Relaxed structures: SnSb4Te7

In SnSb4Te7, every Sb atom was replaced by Sc or In. Each began in the structure of SnSb4Te7, and the atoms and the lattice relaxed within its symmetry.

SnSb4Te7 (P-3m1), relaxed in rev-vdW-DF2 (VASP):
{"group": "P-3m1", "cell": {"a": 4.349, "c": 23.896}, "sites": [["Sb", "2d", "1/3", "2/3", 0.163], ["Sb", "2d", "1/3", "2/3", 0.4177], ["Sn", "1a", 0, 0, 0], ["Te", "1b", 0, 0, 0.5], ["Te", "2c", 0, 0, 0.2338], ["Te", "2d", "1/3", "2/3", 0.6537], ["Te", "2d", "1/3", "2/3", 0.9201]]}

SnSb4Te7 (P-3m1), relaxed in vdW-DF2 (VASP):
{"group": "P-3m1", "cell": {"a": 4.549, "c": 25.314}, "sites": [["Sb", "2d", "1/3", "2/3", 0.1613], ["Sb", "2d", "1/3", "2/3", 0.4182], ["Sn", "1a", 0, 0, 0], ["Te", "1b", 0, 0, 0.5], ["Te", "2c", 0, 0, 0.2283], ["Te", "2d", "1/3", "2/3", 0.6495], ["Te", "2d", "1/3", "2/3", 0.9214]]}

SnSb4Te7 (P-3m1), relaxed in LDA (SIESTA):
{"group": "P-3m1", "cell": {"a": 4.313, "c": 23.275}, "sites": [["Sb", "2d", "1/3", "2/3", 0.1642], ["Sb", "2d", "1/3", "2/3", 0.4168], ["Sn", "1a", 0, 0, 0], ["Te", "1b", 0, 0, 0.5], ["Te", "2c", 0, 0, 0.2367], ["Te", "2d", "1/3", "2/3", 0.6562], ["Te", "2d", "1/3", "2/3", 0.92]]}

SnSc4Te7 (P-3m1), relaxed in rev-vdW-DF2 (VASP) (doubtful: two programs disagree under rev-vdW-DF2):
{"group": "P-3m1", "cell": {"a": 4.167, "c": 24.03}, "sites": [["Sc", "2d", "1/3", "2/3", 0.1619], ["Sc", "2d", "1/3", "2/3", 0.4219], ["Sn", "1a", 0, 0, 0], ["Te", "1b", 0, 0, 0.5], ["Te", "2c", 0, 0, 0.2249], ["Te", "2d", "1/3", "2/3", 0.6415], ["Te", "2d", "1/3", "2/3", 0.9161]]}

SnSc4Te7 (P-3m1), relaxed in vdW-DF2 (VASP):
{"group": "P-3m1", "cell": {"a": 4.338, "c": 25.091}, "sites": [["Sc", "2d", "1/3", "2/3", 0.1611], ["Sc", "2d", "1/3", "2/3", 0.4219], ["Sn", "1a", 0, 0, 0], ["Te", "1b", 0, 0, 0.5], ["Te", "2c", 0, 0, 0.2203], ["Te", "2d", "1/3", "2/3", 0.6374], ["Te", "2d", "1/3", "2/3", 0.916]]}

SnSc4Te7 (P-3m1), relaxed in LDA (SIESTA):
{"group": "P-3m1", "cell": {"a": 4.088, "c": 23.537}, "sites": [["Sc", "2d", "1/3", "2/3", 0.1633], ["Sc", "2d", "1/3", "2/3", 0.4218], ["Sn", "1a", 0, 0, 0], ["Te", "1b", 0, 0, 0.5], ["Te", "2c", 0, 0, 0.2275], ["Te", "2d", "1/3", "2/3", 0.643], ["Te", "2d", "1/3", "2/3", 0.9152]]}

SnIn4Te7 (P-3m1), relaxed in vdW-DF2 (VASP):
{"group": "P-3m1", "cell": {"a": 4.541, "c": 24.436}, "sites": [["In", "2d", "1/3", "2/3", 0.1675], ["In", "2d", "1/3", "2/3", 0.4158], ["Sn", "1a", 0, 0, 0], ["Te", "1b", 0, 0, 0.5], ["Te", "2c", 0, 0, 0.2286], ["Te", "2d", "1/3", "2/3", 0.647], ["Te", "2d", "1/3", "2/3", 0.9208]]}

SnIn4Te7 (P-3m1), relaxed in LDA (SIESTA):
{"group": "P-3m1", "cell": {"a": 4.275, "c": 22.461}, "sites": [["In", "2d", "1/3", "2/3", 0.1685], ["In", "2d", "1/3", "2/3", 0.4161], ["Sn", "1a", 0, 0, 0], ["Te", "1b", 0, 0, 0.5], ["Te", "2c", 0, 0, 0.2344], ["Te", "2d", "1/3", "2/3", 0.651], ["Te", "2d", "1/3", "2/3", 0.9181]]}

SnIn4Te7 (P-3m1), held on the lattice of SnSb4Te7, relaxed in r2SCAN+rVV10 (VASP):
{"group": "P-3m1", "cell": {"a": 4.322, "c": 24.242}, "sites": [["In", "2d", "1/3", "2/3", 0.1607], ["In", "2d", "1/3", "2/3", 0.4185], ["Sn", "1a", 0, 0, 0], ["Te", "1b", 0, 0, 0.5], ["Te", "2c", 0, 0, 0.2202], ["Te", "2d", "1/3", "2/3", 0.6423], ["Te", "2d", "1/3", "2/3", 0.9233]]}

SnIn4Te7 (P-3m1), held on the lattice of SnSb4Te7, relaxed in rev-vdW-DF2 (VASP):
{"group": "P-3m1", "cell": {"a": 4.351, "c": 23.802}, "sites": [["In", "2d", "1/3", "2/3", 0.1651], ["In", "2d", "1/3", "2/3", 0.4172], ["Sn", "1a", 0, 0, 0], ["Te", "1b", 0, 0, 0.5], ["Te", "2c", 0, 0, 0.2271], ["Te", "2d", "1/3", "2/3", 0.6464], ["Te", "2d", "1/3", "2/3", 0.921]]}

SnIn4Te7 (P-3m1), held on the lattice of SnSb4Te7, relaxed in vdW-DF2 (VASP):
{"group": "P-3m1", "cell": {"a": 4.55, "c": 25.24}, "sites": [["In", "2d", "1/3", "2/3", 0.1643], ["In", "2d", "1/3", "2/3", 0.4168], ["Sn", "1a", 0, 0, 0], ["Te", "1b", 0, 0, 0.5], ["Te", "2c", 0, 0, 0.2236], ["Te", "2d", "1/3", "2/3", 0.6439], ["Te", "2d", "1/3", "2/3", 0.9228]]}

SnIn4Te7 (P-3m1), held on the lattice of SnSb4Te7, relaxed in LDA (SIESTA):
{"group": "P-3m1", "cell": {"a": 4.314, "c": 23.207}, "sites": [["In", "2d", "1/3", "2/3", 0.1661], ["In", "2d", "1/3", "2/3", 0.417], ["Sn", "1a", 0, 0, 0], ["Te", "1b", 0, 0, 0.5], ["Te", "2c", 0, 0, 0.2292], ["Te", "2d", "1/3", "2/3", 0.6475], ["Te", "2d", "1/3", "2/3", 0.9202]]}
